Relaxed structures: MgZn2O3

In MgZn2O3, every O atom was replaced by S, Se or Te. Each began in the structure of MgZn2O3, and the atoms and the lattice relaxed within its symmetry.

MgZn2O3 (Imm2), relaxed in LDA (VASP):
{"group": "Imm2", "cell": {"a": 3.203, "b": 9.566, "c": 4.482}, "sites": [["Mg", "2a", 0, 0, 0.003], ["O", "2b", 0, 0.5, 0.7481], ["O", "4d", 0, 0.166, 0.7502], ["Zn", "4d", 0, 0.3334, 0.9993]]}

MgZn2O3 (Imm2), relaxed in PBE+D3 (CP2K):
{"group": "Imm2", "cell": {"a": 3.266, "b": 9.774, "c": 4.577}, "sites": [["Mg", "2a", 0, 0, 0.9986], ["O", "2b", 0, 0.5, 0.2549], ["O", "4d", 0, 0.1653, 0.2477], ["Zn", "4d", 0, 0.3338, 0.0006]]}

MgZn2S3 (Imm2), relaxed in LDA (VASP):
{"group": "Imm2", "cell": {"a": 3.811, "b": 11.466, "c": 5.417}, "sites": [["Mg", "2a", 0, 0, 0.9998], ["S", "2b", 0, 0.5, 0.7694], ["S", "4d", 0, 0.1723, 0.7408], ["Zn", "4d", 0, 0.3314, 0.9996]]}

MgZn2Se3 (Imm2), relaxed in PBE+D3 (CP2K):
{"group": "Imm2", "cell": {"a": 4.064, "b": 12.212, "c": 5.762}, "sites": [["Mg", "2a", 0, 0, 0.0001], ["Se", "2b", 0, 0.5, 0.7649], ["Se", "4d", 0, 0.1709, 0.7429], ["Zn", "4d", 0, 0.3316, 0.9996]]}

MgZn2Te3 (Imm2), relaxed in LDA (VASP):
{"group": "Imm2", "cell": {"a": 4.317, "b": 13.015, "c": 6.161}, "sites": [["Mg", "2a", 0, 0, 0.9989], ["Te", "2b", 0, 0.5, 0.7727], ["Te", "4d", 0, 0.1734, 0.7395], ["Zn", "4d", 0, 0.331, 0.9997]]}

MgZn2Te3 (Imm2), relaxed in PBE+D3 (CP2K):
{"group": "Imm2", "cell": {"a": 4.399, "b": 13.183, "c": 6.246}, "sites": [["Mg", "2a", 0, 0, 0.0047], ["Te", "2b", 0, 0.5, 0.7681], ["Te", "4d", 0, 0.1708, 0.7404], ["Zn", "4d", 0, 0.3303, 0.9982]]}
